Computed properties of BaZrIn6 (P4/mmm)

The starting structure is that of LaIn3 (Pm-3m), with La replaced by equal parts of Ba and Zr in one ordered arrangement.

PBEsol: plane-wave DFT (GPAW), gave the structure
PET-MAD-S 1.6: machine-learned potential, relaxed for itself

Computing times, on virtual CPUs of a shared server
Method | k-points | One run
PBEsol (GPAW) | 9×9×4 | 2.2 min on 4 CPUs
PET-MAD-S 1.6 | n/a | under 1 s on 1 CPU
One run is the wall time to compute the 8-atom cell from scratch, at fixed geometry with those k-points, plus any analysis of its bands, orbitals and charges, which differs between methods.

A machine-learned potential finds that this structure, once disturbed, distorts and gains at least 20 meV per atom. The density of states is a broadened average over interpolated bands, and can be 20% or more from the value at the Fermi level itself.

Tetragonal, P4/mmm (No. 123), with a = 4.639 Å, c = 9.304 Å
Zr 1b (0, 0, 1/2)
In 4i (0, 1/2, 0.271), 1c (1/2, 1/2, 0), 1d (1/2, 1/2, 1/2)
Ba 1a (0, 0, 0)

Property | PBEsol | PET-MAD-S 1.6
Formation energy (eV/atom) | −0.271 | −0.330
Volume per atom (Å³) | 25.03 | 26.07
Bulk modulus (GPa) | n/a | 49
Density of states at E_F (states/eV per atom) | 0.48 | n/a

It has no band gap in PBEsol, and the states at the Fermi level are mainly Zr d and In p.

At 0 K, PET-MAD-S 1.6 finds it unstable, with imaginary vibration in a supercell of 32 atoms (down to 41i cm⁻¹).